Relaxed structures: SiO2

The amount of Ga in SiO2 was varied, by putting it in place of one Si atom in cells of 24 and 12 atoms. In each cell the atoms and the lattice relaxed.

Ga substituting for Si in SiO2 (P41212), 12.5% Ga, spin-polarized, relaxed in PBE (VASP):
{"group": "C2", "cell": {"a": 16.059, "b": 7.333, "c": 7.327, "beta": 116.89}, "sites": [["Ga", "2b", 0, 0.4636, 0.5], ["O", "4c", 0.0317, 0.8279, 0.8613], ["O", "4c", 0.0359, 0.315, 0.3474], ["O", "4c", 0.0896, 0.0799, 0.1485], ["O", "4c", 0.0998, 0.6009, 0.675], ["O", "4c", 0.1679, 0.9339, 0.7771], ["O", "4c", 0.1721, 0.3999, 0.2477], ["O", "4c", 0.2024, 0.6882, 0.067], ["O", "4c", 0.2048, 0.1534, 0.5351], ["Si", "2a", 0, 0.9573, 0], ["Si", "4c", 0.1247, 0.7598, 0.8439], ["Si", "4c", 0.1247, 0.2392, 0.3231], ["Si", "4c", 0.2497, 0.0415, 0.7488]]}

Ga substituting for Si in SiO2 (P41212), 25% Ga, spin-polarized, relaxed in PBE (VASP):
12
Lattice="5.2228 0.0024 -0.0128 0.0024 5.2228 0.0128 -0.0175 0.0175 7.1579" pbc="T T T"
Si 1.552 1.552 0
O 1.435 3.029 0.658
O 1.381 0.408 1.138
Si 1.06 4.157 1.783
O 4.693 4.087 2.085
O 1.917 3.936 3.14
Ga 3.688 3.706 3.579
O 3.918 1.934 4.018
O 4.07 4.71 5.073
Si 4.139 1.077 5.375
O 0.39 1.399 6.02
O 3.011 1.453 6.5
